Relaxed structures: Ca2RhZn3

One point defect at a time was put into Ca2RhZn3: Ca vacancy; Zn vacancy. The perfect cell has 24 atoms. Its lattice was held, and the atoms relaxed.

Ca2RhZn3 (R-3m), relaxed in PBEsol (Quantum ESPRESSO):
{"group": "R-3m", "cell": {"a": 5.342, "c": 13.143}, "sites": [["Ca", "6c", 0, 0, 0.3724], ["Rh", "3a", 0, 0, 0], ["Zn", "9d", 0, 0.5, 0.5]]}

Ca2RhZn3 (R-3m), relaxed in LDA (SIESTA):
{"group": "R-3m", "cell": {"a": 5.219, "c": 13.067}, "sites": [["Ca", "6c", 0, 0, 0.3721], ["Rh", "3a", 0, 0, 0], ["Zn", "9d", 0, 0.5, 0.5]]}

A neutral Ca vacancy in Ca2RhZn3 (R-3m), 24-atom cell, relaxed in r2SCAN (VASP):
{"group": "R3m", "cell": {"a": 10.779, "c": 13.335}, "sites": [["Ca", "3a", 0, 0, 0.6101], ["Ca", "9b", 0.1679, 0.3358, 0.705], ["Ca", "9b", 0.1953, 0.3906, 0.9723], ["Rh", "3a", 0, 0, 0.9947], ["Rh", "9b", 0.1731, 0.3462, 0.3348], ["Zn", "9b", 0.0855, 0.171, 0.154], ["Zn", "9b", 0.1631, 0.0815, 0.8337], ["Zn", "18c", 0.0049, 0.259, 0.504]]}

A neutral Ca vacancy in Ca2RhZn3 (R-3m), 24-atom cell, relaxed in PBEsol (Quantum ESPRESSO):
{"group": "R3m", "cell": {"a": 10.685, "c": 13.143}, "sites": [["Ca", "3a", 0, 0, 0.6107], ["Ca", "9b", 0.1678, 0.3355, 0.7053], ["Ca", "9b", 0.1929, 0.3858, 0.9713], ["Rh", "3a", 0, 0, 0.9968], ["Rh", "9b", 0.1725, 0.345, 0.3338], ["Zn", "9b", 0.0857, 0.1713, 0.156], ["Zn", "9b", 0.1625, 0.0813, 0.834], ["Zn", "18c", 0.0055, 0.2581, 0.5031]]}

A neutral Ca vacancy in Ca2RhZn3 (R-3m), 24-atom cell, relaxed in LDA (SIESTA):
{"group": "R3m", "cell": {"a": 10.438, "c": 13.067}, "sites": [["Ca", "3a", 0, 0, 0.6134], ["Ca", "9b", 0.1675, 0.3351, 0.7046], ["Ca", "9b", 0.1894, 0.3787, 0.97], ["Rh", "3a", 0, 0, 0.9985], ["Rh", "9b", 0.1719, 0.3438, 0.3334], ["Zn", "9b", 0.0855, 0.1709, 0.1584], ["Zn", "9b", 0.1636, 0.0818, 0.8347], ["Zn", "18c", 0.0041, 0.2559, 0.5021]]}

A neutral Zn vacancy in Ca2RhZn3 (R-3m), 24-atom cell, relaxed in r2SCAN (VASP):
{"group": "C2/m", "cell": {"a": 10.852, "b": 10.779, "c": 7.648, "beta": 90.54}, "sites": [["Ca", "4i", 0.1201, 0, 0.6338], ["Ca", "4i", 0.1205, 0.5, 0.6271], ["Ca", "8j", 0.1268, 0.2464, 0.8761], ["Rh", "4h", 0, 0.2443, 0.5], ["Rh", "4i", 0.2406, 0.5, 0.988], ["Zn", "2b", 0, 0.5, 0], ["Zn", "4f", 0.25, 0.25, 0.5], ["Zn", "8j", 0.1252, 0.3731, 0.2496], ["Zn", "8j", 0.1304, 0.1224, 0.2499]]}

A neutral Zn vacancy in Ca2RhZn3 (R-3m), 24-atom cell, relaxed in PBEsol (Quantum ESPRESSO):
{"group": "C2/m", "cell": {"a": 10.716, "b": 10.685, "c": 7.566, "beta": 90.23}, "sites": [["Ca", "4i", 0.1204, 0, 0.6339], ["Ca", "4i", 0.121, 0.5, 0.6271], ["Ca", "8j", 0.1269, 0.2464, 0.8759], ["Rh", "4h", 0, 0.2447, 0.5], ["Rh", "4i", 0.2412, 0.5, 0.9895], ["Zn", "2b", 0, 0.5, 0], ["Zn", "4f", 0.25, 0.25, 0.5], ["Zn", "8j", 0.1248, 0.3729, 0.2493], ["Zn", "8j", 0.1297, 0.1224, 0.2491]]}

A neutral Zn vacancy in Ca2RhZn3 (R-3m), 24-atom cell, relaxed in LDA (SIESTA):
{"group": "C2/m", "cell": {"a": 10.593, "b": 10.438, "c": 7.436, "beta": 91.18}, "sites": [["Ca", "4i", 0.12, 0, 0.635], ["Ca", "4i", 0.1206, 0.5, 0.6279], ["Ca", "8j", 0.1268, 0.2457, 0.8763], ["Rh", "4h", 0, 0.2449, 0.5], ["Rh", "4i", 0.2433, 0.5, 0.9895], ["Zn", "2b", 0, 0.5, 0], ["Zn", "4f", 0.25, 0.25, 0.5], ["Zn", "8j", 0.1251, 0.3734, 0.2489], ["Zn", "8j", 0.1301, 0.1235, 0.2514]]}
